Crystal record: ZrMoS3Te (P3m1)

The starting structure is that of MoS2 (P6_3/mmc), with 1/2 of the Mo replaced by Zr and 1/4 of the S replaced by Te in one ordered arrangement.

How was it computed?
The geometry is from PBE+D3(BJ) (GPAW, 550 eV cutoff) under symmetry constraints.

Computing times, on virtual CPUs of a shared server
Method | k-points | One run
PBE+D3(BJ) (GPAW) | 13×13×3 | 2.7 min on 2 CPUs
r2SCAN+rVV10 (VASP) | 13×13×3 | not given
One run is the wall time to compute the 6-atom cell from scratch, at fixed geometry with those k-points, plus any analysis of its bands, orbitals and charges, which differs between methods.

The density of states is a broadened average over interpolated bands, and can be 20% or more from the value at the Fermi level itself. The formation energy's elemental references include the S8 molecule.

What does the calculation predict?
Formation energy (eV/atom): PBE+D3(BJ) gives −0.961
Volume per atom (Å³): PBE+D3(BJ) gives 20.34
Density of states at E_F (states/eV per atom): PBE+D3(BJ) gives 0.62

It has no band gap in PBE+D3(BJ), and the states at the Fermi level are mainly Zr d and Te p.

Where are the atoms?
The crystal is trigonal, P3m1 (No. 156), with a = 3.319 Å, c = 12.795 Å. Its sites are S 1c (2/3, 1/3, 0.6227), 1b (1/3, 2/3, 0.4001), 1c (2/3, 1/3, 0.8591); Zr 1c (2/3, 1/3, 0.2766); Mo 1b (1/3, 2/3, 0.7409); Te 1b (1/3, 2/3, 0.1005).